Relaxed structures: Cu2CoAl

A uniaxial stress strained Cu2CoAl along [0001]. Positive strain is tensile. The atoms and the rest of the lattice relaxed, so that the only stress is the imposed one.

Cu2CoAl (P-3m1), spin-polarized, relaxed in PBE (VASP):
{"group": "P-3m1", "cell": {"a": 2.63, "c": 8.371}, "sites": [["Al", "1a", 0, 0, 0], ["Co", "1b", 0, 0, 0.5], ["Cu", "2d", "1/3", "2/3", 0.7469]]}

Cu2CoAl (P-3m1), spin-polarized, relaxed in r2SCAN (VASP):
{"group": "P-3m1", "cell": {"a": 2.601, "c": 8.332}, "sites": [["Al", "1a", 0, 0, 0], ["Co", "1b", 0, 0, 0.5], ["Cu", "2d", "1/3", "2/3", 0.7487]]}

Cu2CoAl (P-3m1), -0.75% uniaxial strain along [0001], spin-polarized, relaxed in PBE (VASP):
{"group": "P-3m1", "cell": {"a": 2.635, "c": 8.309}, "sites": [["Al", "1a", 0, 0, 0], ["Co", "1b", 0, 0, 0.5], ["Cu", "2d", "1/3", "2/3", 0.747]]}

Cu2CoAl (P-3m1), +0.75% uniaxial strain along [0001], spin-polarized, relaxed in PBE (VASP):
{"group": "P-3m1", "cell": {"a": 2.626, "c": 8.434}, "sites": [["Al", "1a", 0, 0, 0], ["Co", "1b", 0, 0, 0.5], ["Cu", "2d", "1/3", "2/3", 0.7467]]}

Cu2CoAl (P-3m1), +1.5% uniaxial strain along [0001], spin-polarized, relaxed in PBE (VASP):
{"group": "P-3m1", "cell": {"a": 2.622, "c": 8.497}, "sites": [["Al", "1a", 0, 0, 0], ["Co", "1b", 0, 0, 0.5], ["Cu", "2d", "1/3", "2/3", 0.7465]]}

Cu2CoAl (P-3m1), +1.5% uniaxial strain along [0001], spin-polarized, relaxed in r2SCAN (VASP):
{"group": "P-3m1", "cell": {"a": 2.593, "c": 8.457}, "sites": [["Al", "1a", 0, 0, 0], ["Co", "1b", 0, 0, 0.5], ["Cu", "2d", "1/3", "2/3", 0.7486]]}

Cu2CoAl (P-3m1), +1.5% uniaxial strain along [0001], other dimensions held, spin-polarized, relaxed in PBE (VASP):
{"group": "P-3m1", "cell": {"a": 2.63, "c": 8.497}, "sites": [["Al", "1a", 0, 0, 0], ["Co", "1b", 0, 0, 0.5], ["Cu", "2d", "1/3", "2/3", 0.7465]]}
